Relaxed structures: TiTa2Al9

In TiTa2Al9, a fraction x of the Ti atoms was replaced by W. Every composition used one cell of 24 atoms with 2 of these sites, and the atoms and the lattice relaxed.

WTa2Al9 (Fmmm), relaxed in PBEsol:
{"group": "Fmmm", "cell": {"a": 5.399, "b": 8.412, "c": 16.198}, "sites": [["Al", "4a", 0, 0, 0], ["Al", "8f", 0.25, 0.25, 0.25], ["Al", "8i", 0, 0, 0.3343], ["Al", "16j", 0.25, 0.25, 0.083], ["Ta", "8i", 0, 0, 0.166], ["W", "4b", 0, 0, 0.5]]}
